Relaxed structures: MgCd2Se3

In MgCd2Se3, every Se atom was replaced by S or Te. Each began in the structure of MgCd2Se3, and the atoms and the lattice relaxed within its symmetry.

MgCd2Se3 (Imm2), relaxed in PBEsol (VASP):
{"group": "Imm2", "cell": {"a": 4.281, "b": 12.804, "c": 6.021}, "sites": [["Cd", "4d", 0, 0.3342, 0.0006], ["Mg", "2a", 0, 0, 0.9976], ["Se", "2b", 0, 0.5, 0.2611], ["Se", "4d", 0, 0.1634, 0.245]]}

MgCd2Se3 (Imm2), relaxed in SCAN (VASP):
{"group": "Imm2", "cell": {"a": 4.301, "b": 12.858, "c": 6.011}, "sites": [["Cd", "4d", 0, 0.3361, 0], ["Mg", "2a", 0, 0, 0.9987], ["Se", "2b", 0, 0.5, 0.2657], ["Se", "4d", 0, 0.1632, 0.2427]]}

MgCd2S3 (Imm2), relaxed in SCAN (VASP):
{"group": "Imm2", "cell": {"a": 4.088, "b": 12.282, "c": 5.787}, "sites": [["Cd", "4d", 0, 0.3344, 0.9983], ["Mg", "2a", 0, 0, 0.0023], ["S", "2b", 0, 0.5, 0.7343], ["S", "4d", 0, 0.1618, 0.7584]]}

MgCd2Te3 (Imm2), relaxed in SCAN (VASP):
{"group": "Imm2", "cell": {"a": 4.61, "b": 13.777, "c": 6.48}, "sites": [["Cd", "4d", 0, 0.3337, 0], ["Mg", "2a", 0, 0, 0.9982], ["Te", "2b", 0, 0.5, 0.2564], ["Te", "4d", 0, 0.1648, 0.2476]]}

MgCd2S3 (Imm2), held on the lattice of MgCd2Se3, relaxed in PBEsol (VASP):
{"group": "Imm2", "cell": {"a": 4.281, "b": 12.804, "c": 6.021}, "sites": [["Cd", "4d", 0, 0.3343, 0.0003], ["Mg", "2a", 0, 0, 0.9988], ["S", "2b", 0, 0.5, 0.2604], ["S", "4d", 0, 0.1636, 0.2451]]}

MgCd2S3 (Imm2), held on the lattice of MgCd2Se3, relaxed in SCAN (VASP):
{"group": "Imm2", "cell": {"a": 4.302, "b": 12.858, "c": 6.011}, "sites": [["Cd", "4d", 0, 0.3362, 0], ["Mg", "2a", 0, 0, 0.9993], ["S", "2b", 0, 0.5, 0.2646], ["S", "4d", 0, 0.1625, 0.243]]}
